Relaxed structures: Zr2Cu2Ga3

One point defect at a time was put into Zr2Cu2Ga3: Ga vacancy (3-fold site); Cu-on-Ga antisite (3-fold site); Ga-on-Zr antisite (9-fold site). The perfect cell has 28 atoms. Its lattice was held, and the atoms relaxed.

Zr2Cu2Ga3 (P21/m), relaxed in r2SCAN:
{"group": "P2_1/m", "cell": {"a": 4.035, "b": 6.5, "c": 8.942, "beta": 103.04}, "sites": [["Cu", "4f", 0.3052, 0.0536, 0.6102], ["Ga", "2e", 0.2174, 0.75, 0.4349], ["Ga", "4f", 0.4351, 0.5607, 0.8702], ["Zr", "2e", 0.0456, 0.75, 0.091], ["Zr", "2e", 0.1567, 0.25, 0.3134]]}

Zr2Cu2Ga3 (P21/m), relaxed in PBEsol:
{"group": "P2_1/m", "cell": {"a": 4.012, "b": 6.45, "c": 8.886, "beta": 103.05}, "sites": [["Cu", "4f", 0.3044, 0.5526, 0.6091], ["Ga", "2e", 0.2167, 0.25, 0.4331], ["Ga", "4f", 0.4349, 0.0598, 0.8697], ["Zr", "2e", 0.0447, 0.25, 0.0896], ["Zr", "2e", 0.1566, 0.75, 0.3132]]}

Zr2Cu2Ga3 (P21/m), relaxed in r2SCAN+D3(BJ)-ATM:
{"group": "P2_1/m", "cell": {"a": 4.021, "b": 6.476, "c": 8.911, "beta": 103.04}, "sites": [["Cu", "4f", 0.305, 0.5535, 0.6102], ["Ga", "2e", 0.2174, 0.25, 0.4347], ["Ga", "4f", 0.4351, 0.0607, 0.8702], ["Zr", "2e", 0.0455, 0.25, 0.0911], ["Zr", "2e", 0.1567, 0.75, 0.3134]]}

A neutral Ga vacancy (3-fold site) in Zr2Cu2Ga3 (P21/m), 28-atom cell, relaxed in r2SCAN:
27
Lattice="-4.0345 0 6.5 -4.0345 0 -6.5 -2.0173 -8.7119 0" pbc="T T T"
Zr -4.242 -0.812 -4.989
Ga -3.981 -3.808 -4.758
Zr -6.017 -5.912 -4.742
Cu -6.059 -3.176 -3.769
Ga -4.034 -8.668 -3.266
Ga -6.074 -1.039 -2.798
Cu -4 -6.152 -2.558
Ga -5.951 -4.841 -1.838
Zr -3.992 -2.655 -1.847
Zr -6.248 -7.815 -1.541
Ga -2.011 -0.988 -0.722
Cu -8.043 -5.307 -0.275
Cu -4.028 -5.096 -0.256
Ga -6.049 -1.189 -0.34
Cu -6.059 -3.533 0.228
Cu -2.043 -3.321 0.247
Ga -4.037 -7.439 0.312
Ga -8.076 -7.64 0.691
Zr -3.838 -0.812 1.512
Zr -6.095 -5.974 1.818
Ga -4.136 -3.787 1.81
Cu -6.086 -2.473 2.527
Ga -4.012 -7.589 2.77
Cu -4.027 -5.452 3.74
Ga -6.104 -4.821 4.731
Zr -4.069 -2.717 4.713
Zr -5.845 -7.817 4.96

A neutral Ga vacancy (3-fold site) in Zr2Cu2Ga3 (P21/m), 28-atom cell, relaxed in PBEsol:
27
Lattice="-4.0122 0 6.4503 -4.0122 0 -6.4503 -2.0061 -8.6562 0" pbc="T T T"
Zr -4.227 -0.818 -4.95
Zr -5.99 -5.866 -4.71
Ga -3.95 -3.798 -4.688
Cu -6.025 -3.15 -3.737
Ga -4.012 -8.612 -3.241
Ga -6.046 -1.029 -2.765
Cu -3.98 -6.125 -2.559
Ga -5.913 -4.818 -1.829
Zr -3.978 -2.632 -1.82
Zr -6.222 -7.767 -1.523
Ga -1.993 -0.982 -0.733
Cu -8.004 -5.273 -0.269
Cu -3.998 -5.053 -0.258
Ga -6.021 -1.187 -0.318
Cu -6.033 -3.521 0.23
Cu -2.027 -3.299 0.24
Ga -4.009 -7.386 0.289
Ga -8.038 -7.59 0.703
Zr -3.808 -0.806 1.494
Zr -6.053 -5.942 1.792
Ga -4.119 -3.755 1.801
Cu -6.05 -2.444 2.53
Ga -3.985 -7.545 2.737
Cu -4.006 -5.424 3.709
Ga -6.08 -4.775 4.661
Zr -4.04 -2.708 4.682
Zr -5.804 -7.755 4.92

A neutral Ga vacancy (3-fold site) in Zr2Cu2Ga3 (P21/m), 28-atom cell, relaxed in r2SCAN+D3(BJ)-ATM:
27
Lattice="-4.0207 0 6.4761 -4.0207 0 -6.4761 -2.0103 -8.681 0" pbc="T T T"
Zr -4.222 -0.827 -4.968
Zr -6 -5.894 -4.727
Ga -3.966 -3.813 -4.716
Cu -6.04 -3.17 -3.746
Ga -4.021 -8.637 -3.254
Ga -6.055 -1.034 -2.787
Cu -3.989 -6.095 -2.597
Ga -5.935 -4.826 -1.817
Zr -3.986 -2.642 -1.821
Zr -6.222 -7.783 -1.533
Ga -2.001 -0.983 -0.723
Cu -8.024 -5.288 -0.279
Cu -4.006 -5.089 -0.268
Ga -6.033 -1.178 -0.341
Cu -6.047 -3.509 0.24
Ga -4.019 -7.421 0.313
Cu -2.028 -3.31 0.25
Ga -8.05 -7.615 0.693
Zr -3.829 -0.815 1.504
Zr -6.066 -5.956 1.793
Ga -4.117 -3.771 1.789
Cu -6.062 -2.498 2.567
Ga -3.997 -7.564 2.759
Cu -4.011 -5.428 3.717
Ga -6.085 -4.785 4.689
Zr -4.051 -2.704 4.698
Zr -5.83 -7.77 4.939

A neutral Cu-on-Ga antisite (3-fold site) in Zr2Cu2Ga3 (P21/m), 28-atom cell, relaxed in r2SCAN:
28
Lattice="-4.0345 0 6.5 -4.0345 0 -6.5 -2.0173 -8.7119 0" pbc="T T T"
Zr -6.044 -5.986 -4.867
Zr -4.02 -0.798 -4.863
Ga -4.03 -3.797 -4.846
Ga -4.039 -7.653 -3.649
Cu -6.058 -3.385 -3.608
Cu -4.034 -5.367 -2.89
Ga -6.049 -1.125 -2.849
Cu -2.022 -1.111 -2.824
Zr -4.008 -2.717 -1.658
Zr -6.045 -7.92 -1.633
Ga -6.05 -4.903 -1.64
Ga -6.048 -1.137 -0.394
Ga -2.021 -1.132 -0.426
Cu -8.063 -5.284 -0.344
Cu -4.04 -5.306 -0.346
Cu -6.058 -3.407 0.348
Ga -8.068 -7.568 0.38
Ga -4.036 -7.584 0.399
Cu -2.01 -3.402 0.351
Zr -6.06 -5.993 1.641
Ga -4.038 -3.795 1.627
Zr -4.049 -0.791 1.642
Ga -4.031 -7.575 2.856
Cu -6.045 -3.373 2.905
Cu -4.035 -5.313 3.608
Zr -4.06 -2.705 4.845
Zr -6.059 -7.921 4.866
Ga -6.053 -4.917 4.87

A neutral Cu-on-Ga antisite (3-fold site) in Zr2Cu2Ga3 (P21/m), 28-atom cell, relaxed in PBEsol:
28
Lattice="-4.0122 0 6.4503 -4.0122 0 -6.4503 -2.0061 -8.6562 0" pbc="T T T"
Zr -6.011 -5.95 -4.831
Ga -4.008 -3.757 -4.805
Zr -3.997 -0.781 -4.826
Ga -4.017 -7.598 -3.619
Cu -6.026 -3.374 -3.573
Cu -4.011 -5.326 -2.873
Ga -6.015 -1.123 -2.835
Cu -2.011 -1.109 -2.807
Zr -6.007 -7.881 -1.622
Ga -6.017 -4.889 -1.626
Zr -3.987 -2.699 -1.644
Ga -6.014 -1.134 -0.386
Ga -2.01 -1.129 -0.418
Cu -4.018 -5.264 -0.337
Cu -8.018 -5.237 -0.332
Cu -6.026 -3.394 0.339
Cu -1.998 -3.388 0.342
Ga -8.023 -7.513 0.366
Ga -4.013 -7.531 0.391
Zr -6.027 -5.956 1.628
Ga -4.016 -3.755 1.612
Zr -4.027 -0.776 1.629
Ga -4.009 -7.521 2.841
Cu -6.01 -3.363 2.892
Cu -4.013 -5.268 3.573
Zr -6.03 -7.883 4.827
Ga -6.019 -4.902 4.836
Zr -4.036 -2.686 4.808

A neutral Cu-on-Ga antisite (3-fold site) in Zr2Cu2Ga3 (P21/m), 28-atom cell, relaxed in r2SCAN+D3(BJ)-ATM:
28
Lattice="-4.0207 0 6.4761 -4.0207 0 -6.4761 -2.0103 -8.681 0" pbc="T T T"
Zr -6.023 -5.965 -4.85
Ga -4.016 -3.78 -4.83
Zr -4.007 -0.798 -4.845
Ga -4.025 -7.624 -3.634
Cu -6.037 -3.373 -3.593
Cu -4.02 -5.346 -2.881
Ga -6.029 -1.121 -2.839
Cu -2.014 -1.108 -2.816
Zr -3.995 -2.708 -1.651
Zr -6.025 -7.889 -1.626
Ga -6.029 -4.889 -1.634
Ga -6.028 -1.133 -0.393
Ga -2.014 -1.126 -0.425
Cu -8.035 -5.267 -0.341
Cu -4.026 -5.287 -0.343
Cu -6.036 -3.394 0.345
Cu -2.004 -3.388 0.348
Ga -4.022 -7.557 0.397
Ga -8.04 -7.542 0.38
Zr -6.039 -5.971 1.635
Ga -4.024 -3.778 1.622
Zr -4.034 -0.793 1.635
Ga -4.017 -7.549 2.845
Cu -6.025 -3.364 2.897
Cu -4.021 -5.295 3.593
Zr -6.038 -7.89 4.848
Zr -4.046 -2.697 4.828
Ga -6.032 -4.904 4.854

A neutral Ga-on-Zr antisite (9-fold site) in Zr2Cu2Ga3 (P21/m), 28-atom cell, relaxed in r2SCAN:
28
Lattice="-4.0345 0 6.5 -4.0345 0 -6.5 -2.0173 -8.7119 0" pbc="T T T"
Zr -4.032 -0.715 -4.972
Ga -4.033 -3.703 -4.853
Zr -6.049 -5.956 -4.821
Ga -3.996 -7.552 -3.619
Cu -6.069 -3.393 -3.597
Cu -4.054 -5.255 -2.923
Ga -2.122 -1.164 -2.891
Ga -5.943 -1.135 -2.883
Zr -6.042 -7.883 -1.625
Ga -6.061 -4.913 -1.625
Zr -4.035 -2.741 -1.625
Ga -2.122 -1.164 -0.359
Ga -5.943 -1.135 -0.367
Cu -4.054 -5.255 -0.327
Cu -8.054 -5.234 -0.317
Cu -6.069 -3.393 0.347
Cu -1.999 -3.448 0.326
Ga -3.996 -7.552 0.369
Ga -8.105 -7.533 0.365
Zr -6.049 -5.956 1.571
Ga -4.033 -3.703 1.603
Zr -4.032 -0.715 1.722
Ga -4.07 -7.533 2.885
Cu -6.034 -3.448 2.924
Cu -4.019 -5.234 3.567
Ga -6.075 -8.526 4.875
Ga -6.048 -4.993 4.875
Zr -4.035 -2.734 4.875

A neutral Ga-on-Zr antisite (9-fold site) in Zr2Cu2Ga3 (P21/m), 28-atom cell, relaxed in PBEsol:
28
Lattice="-4.0122 0 6.4503 -4.0122 0 -6.4503 -2.0061 -8.6562 0" pbc="T T T"
Zr -4.007 -0.693 -4.933
Zr -6.016 -5.922 -4.794
Ga -4.013 -3.646 -4.798
Ga -3.981 -7.507 -3.597
Cu -6.046 -3.38 -3.568
Cu -4.041 -5.221 -2.907
Ga -2.112 -1.171 -2.879
Ga -5.9 -1.131 -2.869
Zr -6 -7.848 -1.613
Ga -6.033 -4.896 -1.613
Zr -4.011 -2.732 -1.613
Ga -5.9 -1.131 -0.356
Cu -8.006 -5.168 -0.297
Cu -4.041 -5.221 -0.318
Ga -2.112 -1.171 -0.346
Ga -8.057 -7.47 0.338
Cu -1.981 -3.462 0.296
Cu -6.046 -3.38 0.343
Ga -3.981 -7.507 0.372
Zr -6.016 -5.922 1.568
Ga -4.013 -3.646 1.573
Zr -4.007 -0.693 1.708
Ga -4.045 -7.47 2.887
Cu -5.993 -3.462 2.929
Cu -3.994 -5.168 3.522
Ga -6.039 -8.408 4.838
Ga -6.013 -5.065 4.838
Zr -4.008 -2.697 4.838

A neutral Ga-on-Zr antisite (9-fold site) in Zr2Cu2Ga3 (P21/m), 28-atom cell, relaxed in r2SCAN+D3(BJ)-ATM:
28
Lattice="-4.0207 0 6.4761 -4.0207 0 -6.4761 -2.0103 -8.681 0" pbc="T T T"
Zr -4.018 -0.714 -4.951
Zr -6.028 -5.936 -4.806
Ga -4.02 -3.685 -4.833
Ga -3.982 -7.527 -3.606
Cu -6.049 -3.38 -3.584
Cu -4.042 -5.238 -2.913
Ga -2.113 -1.161 -2.88
Ga -5.923 -1.13 -2.871
Zr -6.019 -7.854 -1.619
Ga -6.041 -4.897 -1.619
Zr -4.021 -2.733 -1.619
Ga -2.113 -1.161 -0.358
Ga -5.923 -1.13 -0.367
Cu -8.025 -5.212 -0.313
Cu -4.042 -5.238 -0.325
Cu -6.049 -3.38 0.346
Cu -1.992 -3.442 0.319
Ga -8.077 -7.505 0.36
Ga -3.982 -7.527 0.368
Zr -6.028 -5.936 1.568
Ga -4.02 -3.685 1.595
Zr -4.018 -0.714 1.713
Ga -4.057 -7.505 2.878
Cu -6.012 -3.442 2.919
Cu -4.005 -5.212 3.551
Ga -6.057 -8.474 4.857
Ga -6.027 -4.997 4.857
Zr -4.02 -2.72 4.857
